Relaxed structures from a DFT study of B on Zr's site in ZrO2 (Pca21)

They can include metastable forms and reference structures, such as a clean host or a free molecule. Learned potentials proposed many of the starting structures, and made any amorphous part.

A periodic cell (BO128Zr63, charge +2, atomic moments summing to 0.9 μB), relaxed in r2SCAN:
192
Lattice="0 10.1442 10.1948 0 10.1442 -10.1948 -10.5722 10.1442 0" pbc="T T T"
O -1.001 10.477 -8.925
O -3.926 15.073 -8.877
O -6.526 15.412 -8.904
O -1.895 13.047 -8.413
O -7.272 18.143 -8.342
Zr -8.084 16.397 -7.65
Zr -0.152 8.89 -7.595
Zr -2.772 11.359 -7.635
Zr -5.474 14.039 -7.626
O -1.426 10.317 -6.375
O -6.724 15.394 -6.352
O -9.322 20.084 -6.371
O -4.086 15.033 -6.347
O -0.711 7.955 -5.801
O -3.363 12.338 -5.839
O -6 13.018 -5.814
O -0.734 13.021 -5.801
O -8.648 17.4 -5.812
O -3.366 17.408 -5.809
O -6.004 18.089 -5.817
O -8.626 22.477 -5.782
Zr -2.496 8.963 -5.096
Zr -5.121 11.322 -5.106
Zr -7.76 14 -5.097
Zr -2.506 14.03 -5.073
Zr -10.401 16.399 -5.121
Zr -5.136 16.397 -5.076
Zr -7.766 19.092 -5.091
Zr -10.406 21.461 -5.106
O -1.212 5.286 -3.816
O -3.874 9.951 -3.822
O -6.521 10.318 -3.833
O -1.226 10.319 -3.825
O -9.157 15.019 -3.834
O -3.874 15.019 -3.796
O -6.515 15.376 -3.804
O -1.22 15.372 -3.81
O -9.157 20.081 -3.819
O -3.854 20.08 -3.816
O -6.501 20.462 -3.809
O -9.138 25.175 -3.794
O -1.951 7.934 -3.273
O -4.59 12.32 -3.271
O -1.953 13.008 -3.263
O -9.862 17.374 -3.259
O -4.586 17.395 -3.253
O -7.223 18.082 -3.264
O -1.911 18.052 -3.322
O -9.873 22.458 -3.271
O -7.214 23.157 -3.262
O -7.244 13.001 -3.24
Zr -0.103 3.921 -2.697
Zr -0.174 8.94 -2.564
Zr -5.443 8.954 -2.563
Zr -8.093 11.202 -2.624
Zr -8.084 16.406 -2.552
Zr -2.796 16.398 -2.557
Zr -8.094 21.453 -2.55
Zr -2.795 6.238 -2.51
Zr -2.807 11.315 -2.542
Zr -5.47 14.007 -2.54
Zr -0.167 14.009 -2.541
Zr -5.44 19.11 -2.539
O -1.522 20.345 -1.366
O -4.055 9.923 -1.267
O -1.425 10.291 -1.272
O -6.663 10.38 -1.277
O -9.344 14.89 -1.25
O -6.691 15.429 -1.26
O -1.435 15.386 -1.262
O -9.368 20.055 -1.267
O -4.104 20.127 -1.259
O -6.731 20.463 -1.261
O -9.361 25.139 -1.263
O -1.382 4.923 -1.234
O -4.082 15.011 -1.247
O -0.756 7.835 -0.774
O -3.342 7.209 -0.691
O -6.019 7.981 -0.741
O -3.403 12.339 -0.73
O -6.14 12.987 -0.705
O -0.736 12.998 -0.721
O -8.64 17.334 -0.702
O -3.342 17.431 -0.741
O -5.999 18.095 -0.716
O -0.685 18.074 -0.703
O -8.638 22.459 -0.722
O -3.219 22.491 -0.724
O -5.964 23.161 -0.716
O -8.599 27.484 -0.654
O -8.825 12.185 -0.487
O -10.155 11.994 -0.237
Zr -5.179 6.282 -0.003
Zr -2.491 8.947 -0.003
Zr -7.79 8.992 -0.04
Zr -5.124 11.306 -0.006
Zr -2.489 14.03 0.008
Zr -7.71 14.14 0.047
Zr -10.415 16.346 0.005
Zr -5.093 16.418 -0.011
Zr -7.765 19.078 -0.002
Zr -2.442 19.112 -0.03
Zr -10.407 21.457 -0.008
Zr -5.104 21.473 0.008
Zr -7.775 24.162 -0.002
Zr -10.4 26.517 -0.008
Zr -2.651 3.932 0.111
B -10.309 11.132 1.113
O -9.24 10.129 1.246
O -1.27 5.29 1.296
O -3.878 9.962 1.269
O -6.534 10.341 1.287
O -1.219 10.314 1.26
O -9.199 14.965 1.318
O -3.865 15.039 1.299
O -6.528 15.41 1.271
O -1.224 15.411 1.291
O -9.133 20.093 1.265
O -3.761 20.152 1.282
O -6.46 20.458 1.271
O -9.149 25.152 1.29
O -4.606 7.283 1.824
O -1.954 7.973 1.833
O -4.604 12.339 1.826
O -1.941 13.023 1.838
O -9.875 17.385 1.795
O -4.554 17.422 1.806
O -1.918 18.162 1.849
O -9.869 22.464 1.83
O -4.523 22.537 1.792
O -7.208 23.157 1.825
O -9.862 27.537 1.838
O -7.272 13.058 1.85
O -7.224 18.095 1.851
O -9.977 12.184 2.055
Zr -0.16 8.955 2.53
Zr -2.813 11.321 2.541
Zr -0.16 14.026 2.549
Zr -2.796 16.414 2.549
Zr -5.422 19.103 2.546
Zr -8.09 21.459 2.534
Zr -0.211 3.944 2.615
Zr -2.829 6.302 2.581
Zr -5.463 8.964 2.555
Zr -8.006 11.346 2.624
Zr -5.439 14.034 2.575
Zr -8.116 16.407 2.573
O -1.444 5.247 3.838
O -4.065 9.962 3.826
O -1.413 10.338 3.806
O -4.066 15.035 3.844
O -6.714 15.407 3.832
O -1.43 15.405 3.836
O -9.351 20.092 3.789
O -4.063 20.112 3.821
O -6.701 20.473 3.816
O -9.353 25.167 3.827
O -6.691 10.331 3.856
O -9.377 15.04 3.868
O -0.71 7.941 4.339
O -3.341 12.335 4.375
O -5.997 13.012 4.367
O -0.688 13.052 4.415
O -8.648 17.403 4.366
O -3.352 17.412 4.367
O -5.975 18.095 4.368
O -8.634 22.461 4.37
Zr -2.461 8.959 5.097
Zr -5.106 11.323 5.117
Zr -7.764 14.049 5.122
Zr -2.482 14.024 5.104
Zr -5.117 16.4 5.114
Zr -7.757 19.088 5.058
Zr -10.415 21.451 5.064
Zr -10.425 16.424 5.154
O -1.206 10.328 6.343
O -9.153 20.102 6.287
O -3.832 15.025 6.404
O -6.488 15.391 6.383
O -4.556 12.335 6.921
O -1.862 13.013 6.949
O -7.196 18.084 6.893
O -9.857 17.408 6.952
O -4.545 17.387 6.953
O -9.84 22.446 6.974
Zr -2.774 11.301 7.632
Zr -5.445 14.018 7.647
Zr -0.15 9.004 7.703
Zr -8.093 16.413 7.667
O -9.142 19.909 8.783
O -6.719 15.383 8.933
O -4.106 15.04 8.956

A periodic cell (BO128Zr63, charge +3), relaxed in r2SCAN:
192
Lattice="0 10.1442 10.1948 0 10.1442 -10.1948 -10.5722 10.1442 0" pbc="T T T"
O -0.911 10.378 -9.063
O -3.905 15.058 -8.875
O -6.516 15.41 -8.915
O -1.713 12.972 -8.42
O -7.264 18.149 -8.345
Zr -8.079 16.391 -7.662
Zr -0.123 8.871 -7.587
Zr -2.801 11.388 -7.637
Zr -5.475 14.052 -7.626
O -1.411 10.338 -6.44
O -6.722 15.397 -6.36
O -9.266 20.076 -6.404
O -4.082 15.043 -6.344
O -8.74 22.571 -6.043
O -3.376 12.354 -5.867
O -0.7 7.98 -5.796
O -6.003 13.019 -5.829
O -8.653 17.397 -5.829
O -3.383 17.435 -5.834
O -6.003 18.086 -5.826
O -0.781 13.086 -5.688
Zr -2.503 8.967 -5.117
Zr -5.14 11.322 -5.103
Zr -7.765 14.003 -5.098
Zr -10.401 16.394 -5.122
Zr -5.137 16.398 -5.069
Zr -7.766 19.078 -5.101
Zr -10.472 21.439 -5.148
Zr -2.53 14.04 -5.039
O -1.236 10.332 -3.865
O -9.17 20.106 -3.862
O -1.211 5.293 -3.805
O -3.875 9.953 -3.836
O -6.524 10.329 -3.83
O -9.163 15.023 -3.831
O -3.884 15.038 -3.782
O -6.521 15.382 -3.806
O -1.216 15.38 -3.8
O -3.862 20.085 -3.826
O -6.51 20.466 -3.828
O -9.122 25.205 -3.781
O -9.842 22.488 -3.375
O -1.953 7.943 -3.292
O -4.586 12.327 -3.285
O -7.25 13 -3.251
O -9.854 17.384 -3.273
O -4.585 17.405 -3.261
O -1.903 18.041 -3.348
O -7.235 18.085 -3.27
O -7.215 23.147 -3.342
O -1.968 13.02 -3.229
Zr -0.109 3.917 -2.688
Zr -0.175 8.936 -2.584
Zr -5.44 8.958 -2.588
Zr -8.121 11.231 -2.556
Zr -0.16 13.999 -2.56
Zr -8.096 21.454 -2.572
Zr -2.786 6.239 -2.508
Zr -2.811 11.316 -2.549
Zr -5.482 14.009 -2.541
Zr -8.081 16.404 -2.547
Zr -2.796 16.404 -2.548
Zr -5.449 19.111 -2.549
O -1.551 20.305 -1.39
O -4.048 9.914 -1.282
O -6.649 10.343 -1.285
O -1.42 10.284 -1.297
O -9.357 14.912 -1.25
O -6.708 15.407 -1.258
O -1.436 15.38 -1.263
O -9.366 20.057 -1.294
O -4.118 20.121 -1.263
O -6.737 20.462 -1.275
O -9.365 25.131 -1.266
O -1.388 4.9 -1.218
O -4.091 15.002 -1.243
O -0.757 7.821 -0.803
O -6.006 7.931 -0.775
O -8.643 22.468 -0.768
O -5.971 23.143 -0.756
O -3.336 7.199 -0.693
O -3.388 12.328 -0.735
O -6.13 12.971 -0.731
O -0.728 12.987 -0.744
O -8.647 17.338 -0.699
O -3.356 17.409 -0.74
O -0.695 18.05 -0.722
O -6.006 18.081 -0.73
O -3.204 22.477 -0.735
O -8.59 27.456 -0.655
O -8.722 12.204 -0.494
Zr -7.737 8.927 -0.077
O -10.132 12.025 -0.084
Zr -5.157 6.245 -0.024
Zr -2.48 8.943 -0.016
Zr -5.097 11.309 -0.034
Zr -2.483 14.027 -0.005
Zr -7.742 14.097 0.041
Zr -10.421 16.344 0.001
Zr -5.116 16.399 -0.009
Zr -7.759 19.079 -0.016
Zr -2.459 19.079 -0.039
Zr -10.402 21.454 -0.023
Zr -5.101 21.467 -0.009
Zr -7.778 24.155 -0.01
Zr -10.41 26.501 -0.018
Zr -2.625 3.895 0.131
B -10.284 10.829 0.643
O -9.183 10.156 1.188
O -6.464 10.278 1.246
O -1.206 10.314 1.243
O -1.301 5.316 1.305
O -3.85 9.954 1.261
O -9.221 14.944 1.337
O -3.864 15.03 1.292
O -6.535 15.39 1.283
O -1.22 15.407 1.287
O -9.121 20.093 1.255
O -3.743 20.165 1.278
O -6.44 20.459 1.265
O -9.142 25.148 1.284
O -4.462 22.59 1.741
O -4.599 7.263 1.797
O -1.946 7.982 1.828
O -4.597 12.332 1.813
O -7.222 13.01 1.822
O -1.93 13.02 1.822
O -9.877 17.378 1.797
O -4.55 17.423 1.798
O -7.216 18.096 1.84
O -9.851 22.471 1.804
O -7.179 23.141 1.798
O -9.851 27.544 1.816
O -1.91 18.157 1.852
Zr -0.152 8.967 2.528
Zr -7.85 11.239 2.498
Zr -2.804 11.323 2.528
Zr -0.152 14.02 2.545
Zr -2.791 16.405 2.534
Zr -5.42 19.099 2.547
Zr -8.086 21.461 2.531
Zr -2.838 6.324 2.572
Zr -5.409 8.927 2.561
Zr -5.43 14.03 2.562
Zr -8.117 16.427 2.56
Zr -0.257 4.058 2.69
O -9.605 12.377 2.953
O -4.055 9.97 3.822
O -6.658 10.329 3.844
O -1.408 10.349 3.797
O -4.065 15.036 3.842
O -6.69 15.446 3.831
O -1.424 15.416 3.836
O -9.347 20.1 3.794
O -4.058 20.125 3.812
O -6.7 20.481 3.812
O -9.351 25.172 3.823
O -1.449 5.294 3.859
O -9.353 15.073 3.904
O -0.705 7.96 4.337
O -6.072 13.001 4.35
O -3.343 17.419 4.35
O -3.364 12.358 4.356
O -0.692 13.052 4.402
O -8.636 17.422 4.367
O -5.963 18.117 4.379
O -8.641 22.475 4.351
Zr -2.46 8.969 5.091
Zr -5.097 11.336 5.112
Zr -2.477 14.031 5.101
Zr -7.718 14.18 5.14
Zr -5.086 16.427 5.105
Zr -7.759 19.113 5.07
Zr -10.409 21.458 5.069
Zr -10.419 16.471 5.187
O -1.211 10.333 6.334
O -9.153 20.117 6.317
O -3.832 15.027 6.405
O -6.484 15.408 6.372
O -4.556 12.338 6.91
O -1.87 13.011 6.935
O -4.534 17.384 6.943
O -7.2 18.087 6.9
O -9.845 17.419 6.963
O -9.852 22.452 6.977
Zr -2.772 11.295 7.622
Zr -5.437 14.011 7.64
Zr -0.161 9.007 7.691
Zr -8.086 16.421 7.683
O -9.179 19.895 8.831
O -6.712 15.363 8.919
O -4.09 15.012 8.953

A periodic cell (BO64Zr31, charge +3), relaxed in r2SCAN:
96
Lattice="10.5722 0 0 5.2861 -10.1442 0 5.2861 0 -10.1948" pbc="T T T"
Zr 16.044 -8.931 -10.162
Zr 10.7 -3.922 -10.17
Zr 16.001 -3.833 -10.194
Zr 13.411 -6.131 -10.111
Zr 13.325 -1.251 -10.14
Zr 8.026 -1.173 -10.06
O 11.404 -7.804 -9.972
Zr 18.513 -6.268 -10.019
O 20.282 -10.051 -9.3
O 14.81 -9.974 -8.864
O 14.639 -4.84 -8.861
O 11.976 -5.272 -8.792
O 17.265 -5.181 -8.837
O 9.306 -4.842 -8.841
O 12.146 -0.075 -8.848
O 6.916 -0.096 -8.72
O 16.709 -7.757 -8.498
O 11.352 -2.821 -8.457
O 8.891 -7.337 -8.435
O 13.934 -7.271 -8.403
O 6.081 -2.755 -8.448
O 13.976 -2.136 -8.363
O 8.724 -2.185 -8.342
Zr 5.235 -1.068 -7.719
Zr 18.344 -8.84 -7.577
Zr 15.669 -6.215 -7.576
Zr 7.745 -3.803 -7.596
Zr 13.066 -3.813 -7.585
Zr 10.508 -1.207 -7.579
Zr 13.248 -8.992 -7.546
Zr 10.347 -6.08 -7.494
O 9.196 -9.905 -6.489
O 14.474 -9.989 -6.307
O 6.448 -5.21 -6.305
O 11.749 -5.153 -6.262
O 9.125 -4.872 -6.324
O 14.375 -4.893 -6.302
O 6.538 -0.135 -6.291
O 11.814 -0.118 -6.297
O 12.33 -7.789 -6.085
O 17.711 -7.866 -5.867
O 9.768 -7.265 -5.852
O 15.048 -7.345 -5.879
O 12.455 -2.777 -5.866
O 4.575 -2.157 -5.883
O 7.195 -2.854 -5.808
O 9.854 -2.2 -5.809
Zr 10.718 -8.941 -5.102
Zr 13.322 -6.253 -5.065
Zr 5.402 -3.809 -5.061
Zr 13.421 -1.156 -5.127
Zr 16.005 -8.957 -5.028
Zr 8.057 -6.238 -5.027
Zr 10.735 -3.826 -4.984
Zr 8.072 -1.193 -5.048
O 14.636 -9.98 -3.791
O 9.33 -9.937 -3.825
O 6.694 -5.247 -3.754
O 9.357 -4.916 -3.776
O 14.66 -4.891 -3.765
O 6.683 -0.177 -3.783
O 12.045 -5.241 -3.731
O 12.01 -0.218 -3.72
O 11.336 -7.88 -3.38
O 3.376 -2.254 -3.374
O 6.045 -7.925 -3.284
O 8.637 -7.313 -3.269
O 13.996 -7.33 -3.315
O 6.016 -2.854 -3.262
O 8.667 -2.24 -3.302
O 11.33 -2.897 -3.222
Zr 13.005 -8.956 -2.573
Zr 5.15 -6.239 -2.607
Zr 7.742 -8.979 -2.53
Zr 10.414 -6.254 -2.513
Zr 7.762 -3.871 -2.512
Zr 13.099 -3.893 -2.464
Zr 5.059 -1.208 -2.519
Zr 10.405 -1.222 -2.539
O 14.324 -10.009 -1.292
O 8.988 -10.06 -1.241
O 6.47 -5.349 -1.198
O 3.843 -5.22 -1.185
O 11.745 -5.233 -1.191
O 9.137 -4.883 -1.234
O 6.406 -0.181 -1.219
O 0.831 -0.068 -1.046
O 12.561 -7.91 -0.79
O 9.802 -7.32 -0.773
O 4.472 -2.359 -0.815
O 9.762 -2.254 -0.791
O 7.172 -2.93 -0.717
O 1.889 -2.81 -0.748
O 4.987 -8.085 -0.583
O 7.338 -7.965 -0.576
B 15.463 -9.626 -0.42

A periodic cell (BO64Zr31, charge +2, atomic moments summing to 0.9 μB), relaxed in r2SCAN:
96
Lattice="10.5722 0 0 5.2861 -10.1442 0 5.2861 0 -10.1948" pbc="T T T"
Zr 13.384 -6.15 -10.155
Zr 18.48 -6.21 -10.096
B 11.068 -9.778 -9.972
O 15.103 -0.005 -9.355
O 6.807 -0.046 -8.972
O 14.749 -9.966 -8.937
O 11.949 -5.255 -8.874
O 17.225 -5.189 -8.871
O 9.281 -4.823 -8.915
O 14.593 -4.834 -8.916
O 12.148 -0.055 -8.89
O 16.602 -7.801 -8.452
O 8.727 -7.279 -8.472
O 11.287 -2.822 -8.455
O 13.933 -7.225 -8.382
O 6.017 -2.796 -8.445
O 8.65 -2.129 -8.366
O 13.933 -2.125 -8.369
O 11.291 -7.963 -7.848
Zr 5.159 -1.153 -7.677
Zr 13.14 -8.914 -7.622
Zr 18.295 -8.808 -7.584
Zr 10.359 -6.155 -7.59
Zr 15.658 -6.18 -7.604
Zr 7.752 -3.809 -7.632
Zr 13.022 -3.805 -7.635
Zr 10.466 -1.156 -7.627
O 9.15 -9.898 -6.517
O 14.466 -9.914 -6.383
O 6.477 -5.195 -6.351
O 9.114 -4.837 -6.357
O 14.395 -4.826 -6.362
O 6.54 -0.181 -6.404
O 11.758 -5.2 -6.318
O 11.776 -0.109 -6.324
O 7.172 -2.826 -5.856
O 12.449 -2.795 -5.867
O 9.841 -2.169 -5.874
O 7.161 -7.872 -5.831
O 9.795 -7.204 -5.775
O 15.128 -7.21 -5.814
O 4.537 -2.12 -5.84
O 12.543 -7.954 -5.745
Zr 10.723 -8.928 -5.175
Zr 15.971 -8.913 -5.063
Zr 8.066 -6.19 -5.074
Zr 13.343 -6.192 -5.072
Zr 5.421 -3.793 -5.112
Zr 8.078 -1.137 -5.138
Zr 13.357 -1.122 -5.128
Zr 10.706 -3.821 -5.043
O 9.298 -9.895 -3.886
O 14.601 -9.934 -3.882
O 6.675 -5.203 -3.81
O 11.992 -5.231 -3.775
O 9.335 -4.892 -3.809
O 14.616 -4.818 -3.825
O 6.656 -0.186 -3.849
O 11.966 -0.164 -3.742
O 8.655 -2.229 -3.394
O 11.22 -7.933 -3.313
O 13.959 -7.243 -3.267
O 11.288 -2.864 -3.251
O 5.981 -2.849 -3.281
O 3.319 -2.178 -3.331
O 5.955 -7.935 -3.207
O 8.543 -7.251 -3.242
Zr 5.141 -6.166 -2.681
Zr 13.002 -8.94 -2.61
Zr 10.361 -6.266 -2.558
Zr 5.074 -1.148 -2.601
Zr 7.721 -8.951 -2.544
Zr 13.032 -3.858 -2.529
Zr 7.764 -3.82 -2.544
Zr 10.324 -1.134 -2.538
O 14.178 -10.139 -1.478
O 9.034 -10.007 -1.3
O 9.101 -4.889 -1.266
O 6.456 -5.344 -1.239
O 11.701 -5.26 -1.235
O 3.85 -5.195 -1.247
O 6.359 -0.167 -1.249
O 1.024 -0.223 -1.042
O 12.557 -7.91 -0.777
O 9.721 -7.323 -0.77
O 4.5 -2.308 -0.832
O 9.768 -2.28 -0.844
O 1.931 -2.92 -0.717
O 7.179 -2.894 -0.743
O 7.123 -7.993 -0.558
Zr 10.738 -8.926 -0.003
O 5.827 -8.246 -0.019
Zr 5.425 -3.913 -0.01
Zr 10.68 -3.846 -0.032
Zr 2.846 -1.241 -0.002
Zr 8.078 -1.164 -0.038

A periodic cell (BO64Zr31, charge +3), relaxed in HSE06:
96
Lattice="10.5722 0 0 5.2861 -10.1442 0 5.2861 0 -10.1948" pbc="T T T"
Zr 10.662 -3.933 -10.188
Zr 18.575 -6.297 -10.109
Zr 13.332 -6.038 -10.044
O 19.919 -9.666 -9.158
O 14.702 -10.031 -8.955
O 12.024 -0.18 -8.963
O 17.235 -5.239 -8.903
O 9.276 -4.852 -8.913
O 14.605 -4.842 -8.878
O 6.787 -0.171 -8.899
O 11.916 -5.272 -8.8
O 16.578 -7.903 -8.478
O 13.898 -7.271 -8.396
O 11.294 -2.874 -8.418
O 5.988 -2.832 -8.385
O 13.933 -2.072 -8.377
O 8.651 -2.192 -8.35
O 8.652 -7.192 -8.239
Zr 5.211 -1.072 -7.764
Zr 13.213 -9.111 -7.731
Zr 18.278 -8.907 -7.652
Zr 15.664 -6.276 -7.608
Zr 7.713 -3.835 -7.648
Zr 13.033 -3.795 -7.602
Zr 10.422 -1.245 -7.621
Zr 10.274 -6.085 -7.487
O 11.521 -7.898 -7.24
O 9.177 -9.911 -6.503
O 14.452 -9.973 -6.354
O 6.553 -0.198 -6.38
O 11.787 -0.137 -6.425
O 6.448 -5.233 -6.349
O 11.779 -5.176 -6.277
O 9.118 -4.828 -6.34
O 14.408 -4.839 -6.344
O 12.39 -7.851 -6.078
O 12.47 -2.811 -5.869
O 4.603 -2.147 -5.891
O 17.715 -7.922 -5.846
O 15.059 -7.279 -5.836
O 7.229 -2.888 -5.794
O 9.869 -2.174 -5.798
O 9.797 -7.163 -5.684
Zr 10.67 -8.965 -5.192
Zr 13.416 -1.169 -5.198
Zr 16.008 -8.972 -5.083
Zr 8.035 -6.261 -5.056
Zr 13.417 -6.109 -5.055
Zr 5.448 -3.823 -5.109
Zr 8.092 -1.207 -5.061
Zr 10.736 -3.818 -5.015
O 9.34 -9.97 -3.911
O 11.996 -0.193 -3.931
O 6.672 -0.142 -3.875
O 14.631 -9.969 -3.791
O 6.689 -5.276 -3.759
O 12.022 -5.2 -3.765
O 9.349 -4.868 -3.803
O 14.662 -4.901 -3.809
O 11.323 -7.897 -3.416
O 3.377 -2.235 -3.376
O 8.665 -7.282 -3.304
O 13.963 -7.294 -3.334
O 6.036 -2.894 -3.281
O 6.049 -7.982 -3.22
O 11.316 -2.851 -3.219
O 8.648 -2.2 -3.233
Zr 7.828 -9.072 -2.651
Zr 12.99 -8.942 -2.637
Zr 5.144 -6.299 -2.579
Zr 10.388 -6.237 -2.642
Zr 5.112 -1.231 -2.608
Zr 7.776 -3.884 -2.548
Zr 13.079 -3.867 -2.481
Zr 10.497 -1.127 -2.511
O 1.439 -0.267 -1.405
O 9.276 -10.043 -1.334
O 6.572 -0.293 -1.323
O 14.412 -9.861 -1.246
O 6.439 -5.389 -1.18
O 11.709 -5.31 -1.236
O 3.82 -5.13 -1.25
O 9.145 -4.912 -1.249
O 8.143 -7.863 -0.813
O 12.354 -7.935 -0.815
O 9.556 -7.473 -0.79
O 4.521 -2.331 -0.842
O 7.228 -3.002 -0.675
O 1.944 -2.944 -0.688
O 9.876 -2.141 -0.711
O 4.484 -7.687 -0.456
B 14.809 -8.991 -0.183
Zr 10.82 -9.14 -0.03
Zr 10.74 -3.88 -0.007
Zr 8.078 -1.292 -0.031
Zr 2.774 -1.16 -0.047

A periodic cell (BO64Zr31, charge +2, net moment 1 μB), relaxed in HSE06:
96
Lattice="10.5722 0 0 5.2861 -10.1442 0 5.2861 0 -10.1948" pbc="T T T"
Zr 18.473 -6.186 -10.104
Zr 13.433 -6.11 -10.147
B 10.848 -9.123 -9.072
O 11.924 -10.109 -8.969
O 12.097 -0.081 -8.965
O 14.675 -9.944 -8.947
O 20.167 -9.785 -8.933
O 11.946 -5.263 -8.893
O 17.225 -5.179 -8.882
O 14.592 -4.85 -8.935
O 9.306 -4.817 -8.917
O 8.671 -7.218 -8.455
O 11.278 -2.834 -8.47
O 16.591 -7.847 -8.446
O 13.889 -7.226 -8.376
O 5.996 -2.817 -8.411
O 8.589 -2.107 -8.38
O 13.918 -2.118 -8.387
O 11.178 -8.069 -8.157
Zr 18.356 -8.898 -7.661
Zr 10.409 -1.175 -7.671
Zr 13.126 -8.916 -7.59
Zr 10.347 -6.18 -7.6
Zr 15.671 -6.223 -7.607
Zr 7.76 -3.799 -7.634
Zr 13.005 -3.829 -7.635
Zr 5.111 -1.211 -7.618
O 9.118 -9.952 -6.399
O 14.446 -9.946 -6.384
O 6.462 -5.211 -6.366
O 9.103 -4.896 -6.376
O 14.378 -4.869 -6.378
O 6.517 -0.168 -6.391
O 11.764 -0.132 -6.44
O 11.739 -5.202 -6.343
O 7.19 -7.908 -5.884
O 12.456 -2.83 -5.884
O 4.546 -2.186 -5.862
O 9.839 -2.209 -5.903
O 12.519 -7.927 -5.803
O 9.827 -7.257 -5.835
O 15.132 -7.243 -5.837
O 7.186 -2.839 -5.846
Zr 16.011 -8.953 -5.125
Zr 10.747 -8.945 -5.134
Zr 8.087 -6.268 -5.091
Zr 13.35 -6.224 -5.076
Zr 5.438 -3.849 -5.123
Zr 8.104 -1.172 -5.11
Zr 13.359 -1.175 -5.149
Zr 10.715 -3.839 -5.044
O 9.341 -9.964 -3.858
O 14.652 -9.959 -3.868
O 11.993 -0.148 -3.936
O 6.703 -5.232 -3.837
O 12.019 -5.228 -3.792
O 9.358 -4.923 -3.825
O 14.651 -4.859 -3.837
O 6.703 -0.185 -3.844
O 8.677 -2.247 -3.368
O 6.031 -7.948 -3.261
O 11.273 -7.933 -3.314
O 8.614 -7.293 -3.275
O 13.997 -7.274 -3.272
O 6.001 -2.873 -3.297
O 11.306 -2.86 -3.261
O 3.347 -2.206 -3.334
Zr 7.776 -9.083 -2.654
Zr 5.177 -6.201 -2.708
Zr 13.055 -8.971 -2.586
Zr 10.375 -6.282 -2.562
Zr 7.779 -3.846 -2.58
Zr 5.114 -1.186 -2.579
Zr 13.036 -3.859 -2.529
Zr 10.408 -1.111 -2.5
O 14.278 -10.098 -1.399
O 1.425 -0.382 -1.44
O 9.165 -9.918 -1.289
O 6.494 -5.359 -1.253
O 3.886 -5.212 -1.253
O 9.13 -4.846 -1.275
O 6.435 -0.169 -1.283
O 11.714 -5.256 -1.249
O 12.559 -7.899 -0.775
O 7.19 -2.88 -0.776
O 4.502 -2.268 -0.815
O 9.72 -7.284 -0.742
O 1.974 -2.962 -0.685
O 9.858 -2.185 -0.749
O 6.972 -8.08 -0.502
O 5.713 -8.312 -0.285
Zr 8.079 -1.182 -0.063
Zr 2.793 -1.146 -0.068
Zr 10.751 -8.943 -0.021
Zr 5.427 -3.911 -0.02
Zr 10.723 -3.831 -0.022

A periodic cell (BO64Zr31, charge +1), relaxed in HSE06:
96
Lattice="10.5722 0 0 5.2861 -10.1442 0 5.2861 0 -10.1948" pbc="T T T"
Zr 13.367 -6.195 -10.161
Zr 18.474 -6.195 -10.1
B 10.866 -9.043 -9.214
O 11.938 -10.106 -8.995
O 20.166 -9.758 -8.967
O 12.087 -0.096 -8.958
O 14.673 -9.952 -8.942
O 11.947 -5.263 -8.89
O 17.224 -5.189 -8.875
O 14.59 -4.863 -8.918
O 9.306 -4.826 -8.912
O 11.281 -2.839 -8.454
O 16.59 -7.851 -8.446
O 8.661 -7.208 -8.435
O 13.885 -7.233 -8.354
O 5.996 -2.804 -8.406
O 8.592 -2.117 -8.361
O 13.926 -2.109 -8.39
O 11.188 -8.072 -8.155
Zr 18.36 -8.9 -7.676
Zr 5.119 -1.161 -7.656
Zr 10.411 -1.172 -7.667
Zr 13.101 -8.93 -7.605
Zr 10.359 -6.201 -7.606
Zr 15.661 -6.225 -7.609
Zr 7.755 -3.81 -7.627
Zr 13.02 -3.833 -7.639
O 9.129 -9.939 -6.407
O 14.449 -9.948 -6.386
O 6.453 -5.204 -6.362
O 9.103 -4.901 -6.372
O 14.377 -4.865 -6.365
O 6.522 -0.18 -6.393
O 11.777 -0.139 -6.429
O 11.748 -5.209 -6.345
O 7.197 -7.904 -5.898
O 12.469 -2.83 -5.875
O 4.56 -2.17 -5.87
O 9.853 -2.206 -5.888
O 12.521 -7.941 -5.784
O 9.838 -7.251 -5.812
O 15.135 -7.238 -5.828
O 7.198 -2.851 -5.834
Zr 10.742 -8.951 -5.12
Zr 16.02 -8.951 -5.127
Zr 8.083 -6.271 -5.082
Zr 13.357 -6.238 -5.071
Zr 5.431 -3.834 -5.116
Zr 8.11 -1.173 -5.108
Zr 13.372 -1.163 -5.136
Zr 10.723 -3.85 -5.048
O 14.653 -9.957 -3.872
O 11.993 -0.133 -3.912
O 9.343 -9.973 -3.846
O 6.705 -5.235 -3.824
O 12.021 -5.239 -3.79
O 9.362 -4.919 -3.819
O 14.66 -4.871 -3.827
O 6.708 -0.187 -3.844
O 8.673 -2.255 -3.368
O 6.019 -7.932 -3.298
O 11.269 -7.943 -3.295
O 8.607 -7.288 -3.264
O 13.989 -7.275 -3.255
O 6 -2.871 -3.294
O 11.309 -2.876 -3.261
O 3.349 -2.224 -3.342
Zr 5.172 -6.209 -2.686
Zr 7.721 -9.046 -2.558
Zr 13.056 -8.973 -2.583
Zr 10.36 -6.289 -2.55
Zr 7.772 -3.854 -2.567
Zr 5.105 -1.182 -2.576
Zr 13.035 -3.871 -2.513
Zr 10.405 -1.127 -2.507
O 14.262 -10.136 -1.425
O 1.437 -0.454 -1.445
O 9.17 -9.944 -1.281
O 6.46 -5.322 -1.252
O 9.091 -4.887 -1.265
O 6.431 -0.166 -1.284
O 11.695 -5.267 -1.241
O 3.859 -5.212 -1.249
O 12.574 -7.916 -0.757
O 7.189 -2.872 -0.767
O 4.496 -2.282 -0.818
O 9.85 -2.213 -0.752
O 9.742 -7.296 -0.732
O 1.971 -2.989 -0.67
O 7.076 -8.032 -0.608
O 5.671 -8.308 -0.333
Zr 2.784 -1.155 -0.056
Zr 8.082 -1.178 -0.063
Zr 10.741 -8.951 -0.019
Zr 5.42 -3.904 -0.011
Zr 10.7 -3.857 -0.004
